Relaxed structures: K2UF6

In K2UF6, every K atom was replaced by Rb or Ag. Each began in the structure of K2UF6, and the atoms and the lattice relaxed within its symmetry.

K2UF6 (P-62m), spin-polarized, relaxed in LDA+U (our DFT code):
{"group": "P-62m", "cell": {"a": 6.38, "c": 3.656}, "sites": [["F", "3f", 0, 0.6476, 0], ["F", "3g", 0, 0.2305, 0.5], ["K", "2d", "1/3", "2/3", 0.5], ["U", "1a", 0, 0, 0]]}

K2UF6 (P-62m), spin-polarized, relaxed in BEEF-vdW (VASP):
{"group": "P-62m", "cell": {"a": 6.733, "c": 3.778}, "sites": [["F", "3f", 0, 0.6598, 0], ["F", "3g", 0, 0.2245, 0.5], ["K", "2d", "1/3", "2/3", 0.5], ["U", "1a", 0, 0, 0]]}

Rb2UF6 (P-62m), spin-polarized, relaxed in LDA+U (our DFT code):
{"group": "P-62m", "cell": {"a": 6.659, "c": 3.675}, "sites": [["F", "3f", 0, 0.6627, 0], ["F", "3g", 0, 0.2209, 0.5], ["Rb", "2d", "1/3", "2/3", 0.5], ["U", "1a", 0, 0, 0]]}

Rb2UF6 (P-62m), spin-polarized, relaxed in BEEF-vdW (VASP):
{"group": "P-62m", "cell": {"a": 7.025, "c": 3.806}, "sites": [["F", "3f", 0, 0.6744, 0], ["F", "3g", 0, 0.2153, 0.5], ["Rb", "2d", "1/3", "2/3", 0.5], ["U", "1a", 0, 0, 0]]}

Rb2UF6 (P-62m), spin-polarized, relaxed in r2SCAN (our DFT code):
{"group": "P-62m", "cell": {"a": 6.839, "c": 3.729}, "sites": [["F", "3f", 0, 0.669, 0], ["F", "3g", 0, 0.2176, 0.5], ["Rb", "2d", "1/3", "2/3", 0.5], ["U", "1a", 0, 0, 0]]}

Rb2UF6 (P-62m), spin-polarized, relaxed in HISS (our DFT code):
{"group": "P-62m", "cell": {"a": 6.855, "c": 3.742}, "sites": [["F", "3f", 0, 0.6718, 0], ["F", "3g", 0, 0.2157, 0.5], ["Rb", "2d", "1/3", "2/3", 0.5], ["U", "1a", 0, 0, 0]]}

Rb2UF6 (P-62m), spin-polarized, relaxed in HSE06 (VASP):
{"group": "P-62m", "cell": {"a": 6.886, "c": 3.744}, "sites": [["F", "3f", 0, 0.6729, 0], ["F", "3g", 0, 0.2153, 0.5], ["Rb", "2d", "1/3", "2/3", 0.5], ["U", "1a", 0, 0, 0]]}
